Relaxed structures: Sr2Sb2O7

One point defect at a time was put into Sr2Sb2O7: O vacancy (site 1 of 3); Sb vacancy (site 1 of 2). The perfect cell has 44 atoms. Its lattice was held, and the atoms relaxed.

Sr2Sb2O7 (Imma), relaxed in HSE06:
{"group": "Imma", "cell": {"a": 7.468, "b": 10.389, "c": 7.703}, "sites": [["O", "4e", 0, 0.25, 0.1548], ["O", "8h", 0, 0.0912, 0.7176], ["O", "16j", 0.2024, 0.1188, 0.4296], ["Sb", "4b", 0, 0, 0.5], ["Sb", "4c", 0.25, 0.25, 0.25], ["Sr", "4a", 0, 0, 0], ["Sr", "4d", 0.25, 0.25, 0.75]]}

Sr2Sb2O7 (Imma), relaxed in r2SCAN+D4:
{"group": "Imma", "cell": {"a": 7.467, "b": 10.375, "c": 7.692}, "sites": [["O", "4e", 0, 0.25, 0.1529], ["O", "8h", 0, 0.0914, 0.7184], ["O", "16j", 0.2031, 0.1188, 0.4307], ["Sb", "4b", 0, 0, 0.5], ["Sb", "4c", 0.25, 0.25, 0.25], ["Sr", "4a", 0, 0, 0], ["Sr", "4d", 0.25, 0.25, 0.75]]}

A neutral O vacancy (site 1 of 3) in Sr2Sb2O7 (Imma), 44-atom cell, relaxed in HSE06:
{"group": "Pmm2", "cell": {"a": 7.468, "b": 10.389, "c": 7.703}, "sites": [["O", "1a", 0, 0, 0.1667], ["O", "1b", 0, 0.5, 0.8496], ["O", "1d", 0.5, 0.5, 0.6552], ["O", "2g", 0, 0.1578, 0.7174], ["O", "2g", 0, 0.3403, 0.2821], ["O", "2h", 0.5, 0.1594, 0.7791], ["O", "2h", 0.5, 0.3402, 0.2166], ["O", "4i", 0.2001, 0.3698, 0.5714], ["O", "4i", 0.2101, 0.1329, 0.4328], ["O", "4i", 0.2957, 0.1322, 0.0638], ["O", "4i", 0.2978, 0.3693, 0.9294], ["Sb", "2e", 0.2595, 0, 0.2501], ["Sb", "2f", 0.2477, 0.5, 0.751], ["Sb", "2g", 0, 0.249, 0.5], ["Sb", "2h", 0.5, 0.2498, 0.9978], ["Sr", "2e", 0.2505, 0, 0.7503], ["Sr", "2f", 0.2485, 0.5, 0.2427], ["Sr", "2g", 0, 0.2468, 0.0012], ["Sr", "2h", 0.5, 0.2634, 0.5068]]}

A neutral O vacancy (site 1 of 3) in Sr2Sb2O7 (Imma), 44-atom cell, relaxed in PBEsol:
{"group": "Pmm2", "cell": {"a": 7.49, "b": 10.396, "c": 7.699}, "sites": [["O", "1a", 0, 0, 0.1643], ["O", "1b", 0, 0.5, 0.8539], ["O", "1d", 0.5, 0.5, 0.6523], ["O", "2g", 0, 0.1568, 0.7193], ["O", "2g", 0, 0.3411, 0.2801], ["O", "2h", 0.5, 0.1585, 0.7771], ["O", "2h", 0.5, 0.3406, 0.2187], ["O", "4i", 0.2025, 0.3699, 0.5685], ["O", "4i", 0.2138, 0.1331, 0.436], ["O", "4i", 0.2925, 0.1322, 0.06], ["O", "4i", 0.295, 0.3691, 0.9327], ["Sb", "2e", 0.2592, 0, 0.2499], ["Sb", "2f", 0.2474, 0.5, 0.7513], ["Sb", "2g", 0, 0.2488, 0.4999], ["Sb", "2h", 0.5, 0.2495, 0.9978], ["Sr", "2e", 0.2505, 0, 0.7504], ["Sr", "2f", 0.2484, 0.5, 0.2429], ["Sr", "2g", 0, 0.2471, 0.0009], ["Sr", "2h", 0.5, 0.2649, 0.5079]]}

A neutral O vacancy (site 1 of 3) in Sr2Sb2O7 (Imma), 44-atom cell, relaxed in r2SCAN:
{"group": "Pmm2", "cell": {"a": 7.482, "b": 10.406, "c": 7.718}, "sites": [["O", "1a", 0, 0, 0.1654], ["O", "1b", 0, 0.5, 0.8513], ["O", "1d", 0.5, 0.5, 0.6539], ["O", "2g", 0, 0.1579, 0.718], ["O", "2g", 0, 0.3404, 0.2818], ["O", "2h", 0.5, 0.1593, 0.7785], ["O", "2h", 0.5, 0.3399, 0.217], ["O", "4i", 0.2005, 0.37, 0.5707], ["O", "4i", 0.2106, 0.1329, 0.4338], ["O", "4i", 0.2948, 0.1322, 0.0626], ["O", "4i", 0.2974, 0.3693, 0.9301], ["Sb", "2e", 0.2593, 0, 0.2501], ["Sb", "2f", 0.2477, 0.5, 0.7511], ["Sb", "2g", 0, 0.249, 0.5], ["Sb", "2h", 0.5, 0.2497, 0.9976], ["Sr", "2e", 0.2503, 0, 0.7507], ["Sr", "2f", 0.2485, 0.5, 0.2433], ["Sr", "2g", 0, 0.2472, 0.0011], ["Sr", "2h", 0.5, 0.2636, 0.5069]]}

A neutral O vacancy (site 1 of 3) in Sr2Sb2O7 (Imma), 44-atom cell, relaxed in r2SCAN+D4:
{"group": "Pmm2", "cell": {"a": 7.467, "b": 10.375, "c": 7.692}, "sites": [["O", "1a", 0, 0, 0.1658], ["O", "1b", 0, 0.5, 0.8517], ["O", "1d", 0.5, 0.5, 0.6536], ["O", "2g", 0, 0.1576, 0.7182], ["O", "2g", 0, 0.3405, 0.2813], ["O", "2h", 0.5, 0.159, 0.7782], ["O", "2h", 0.5, 0.3402, 0.2173], ["O", "4i", 0.2005, 0.3699, 0.5703], ["O", "4i", 0.2111, 0.1329, 0.4341], ["O", "4i", 0.2947, 0.1322, 0.0624], ["O", "4i", 0.2972, 0.3692, 0.9303], ["Sb", "2e", 0.26, 0, 0.2502], ["Sb", "2f", 0.2476, 0.5, 0.751], ["Sb", "2g", 0, 0.2489, 0.4999], ["Sb", "2h", 0.5, 0.2497, 0.9976], ["Sr", "2e", 0.2503, 0, 0.7507], ["Sr", "2f", 0.2485, 0.5, 0.2434], ["Sr", "2g", 0, 0.247, 0.0011], ["Sr", "2h", 0.5, 0.2635, 0.5069]]}

A neutral Sb vacancy (site 1 of 2) in Sr2Sb2O7 (Imma), 44-atom cell, spin-polarized, relaxed in HSE06:
{"group": "P2/m", "cell": {"a": 7.703, "b": 7.468, "c": 10.389, "beta": 90.0}, "sites": [["O", "2m", 0.1551, 0, 0.7428], ["O", "2m", 0.2815, 0, 0.4129], ["O", "2m", 0.2845, 0, 0.0926], ["O", "2n", 0.2172, 0.5, 0.409], ["O", "2n", 0.2391, 0.5, 0.1101], ["O", "2n", 0.3415, 0.5, 0.7525], ["O", "4o", 0.0569, 0.2723, 0.8688], ["O", "4o", 0.0753, 0.2972, 0.6148], ["O", "4o", 0.4255, 0.2028, 0.8821], ["O", "4o", 0.4346, 0.2033, 0.6193], ["Sb", "1d", 0.5, 0, 0], ["Sb", "1f", 0, 0.5, 0.5], ["Sb", "1g", 0.5, 0, 0.5], ["Sb", "4o", 0.2533, 0.25, 0.7468], ["Sr", "1a", 0, 0, 0], ["Sr", "1c", 0, 0, 0.5], ["Sr", "1e", 0.5, 0.5, 0], ["Sr", "1h", 0.5, 0.5, 0.5], ["Sr", "4o", 0.2423, 0.2468, 0.2529]]}

A neutral Sb vacancy (site 1 of 2) in Sr2Sb2O7 (Imma), 44-atom cell, spin-polarized, relaxed in PBEsol:
{"group": "P2/m", "cell": {"a": 7.699, "b": 7.49, "c": 10.396, "beta": 90.0}, "sites": [["O", "2m", 0.1551, 0, 0.7365], ["O", "2m", 0.2801, 0, 0.4099], ["O", "2m", 0.2834, 0, 0.0938], ["O", "2n", 0.2195, 0.5, 0.4075], ["O", "2n", 0.234, 0.5, 0.1091], ["O", "2n", 0.3454, 0.5, 0.7512], ["O", "4o", 0.0492, 0.2712, 0.8666], ["O", "4o", 0.0703, 0.2956, 0.6142], ["O", "4o", 0.4269, 0.2059, 0.8837], ["O", "4o", 0.4343, 0.206, 0.6194], ["Sb", "1d", 0.5, 0, 0], ["Sb", "1f", 0, 0.5, 0.5], ["Sb", "1g", 0.5, 0, 0.5], ["Sb", "4o", 0.2492, 0.2513, 0.7492], ["Sr", "1a", 0, 0, 0], ["Sr", "1c", 0, 0, 0.5], ["Sr", "1e", 0.5, 0.5, 0], ["Sr", "1h", 0.5, 0.5, 0.5], ["Sr", "4o", 0.244, 0.2475, 0.2511]]}

A neutral Sb vacancy (site 1 of 2) in Sr2Sb2O7 (Imma), 44-atom cell, spin-polarized, relaxed in r2SCAN:
{"group": "P2/m", "cell": {"a": 7.718, "b": 7.482, "c": 10.406, "beta": 90.0}, "sites": [["O", "2m", 0.1538, 0, 0.7419], ["O", "2m", 0.2813, 0, 0.4118], ["O", "2m", 0.2839, 0, 0.0923], ["O", "2n", 0.2175, 0.5, 0.4081], ["O", "2n", 0.2333, 0.5, 0.1044], ["O", "2n", 0.3446, 0.5, 0.7521], ["O", "4o", 0.0564, 0.2728, 0.8688], ["O", "4o", 0.0747, 0.2969, 0.6147], ["O", "4o", 0.4273, 0.2036, 0.882], ["O", "4o", 0.4342, 0.2036, 0.6193], ["Sb", "1d", 0.5, 0, 0], ["Sb", "1f", 0, 0.5, 0.5], ["Sb", "1g", 0.5, 0, 0.5], ["Sb", "4o", 0.2527, 0.2508, 0.7477], ["Sr", "1a", 0, 0, 0], ["Sr", "1c", 0, 0, 0.5], ["Sr", "1e", 0.5, 0.5, 0], ["Sr", "1h", 0.5, 0.5, 0.5], ["Sr", "4o", 0.242, 0.2473, 0.2517]]}

A neutral Sb vacancy (site 1 of 2) in Sr2Sb2O7 (Imma), 44-atom cell, spin-polarized, relaxed in r2SCAN+D4:
{"group": "P2/m", "cell": {"a": 7.692, "b": 7.467, "c": 10.375, "beta": 90.0}, "sites": [["O", "2m", 0.1529, 0, 0.7429], ["O", "2m", 0.2811, 0, 0.4112], ["O", "2m", 0.2835, 0, 0.0925], ["O", "2n", 0.2178, 0.5, 0.4078], ["O", "2n", 0.2316, 0.5, 0.1028], ["O", "2n", 0.3453, 0.5, 0.752], ["O", "4o", 0.0561, 0.2741, 0.8695], ["O", "4o", 0.0743, 0.2968, 0.6148], ["O", "4o", 0.4276, 0.2038, 0.8821], ["O", "4o", 0.4339, 0.2036, 0.6193], ["Sb", "1d", 0.5, 0, 0], ["Sb", "1f", 0, 0.5, 0.5], ["Sb", "1g", 0.5, 0, 0.5], ["Sb", "4o", 0.2524, 0.2509, 0.748], ["Sr", "1a", 0, 0, 0], ["Sr", "1c", 0, 0, 0.5], ["Sr", "1e", 0.5, 0.5, 0], ["Sr", "1h", 0.5, 0.5, 0.5], ["Sr", "4o", 0.2421, 0.2476, 0.2513]]}
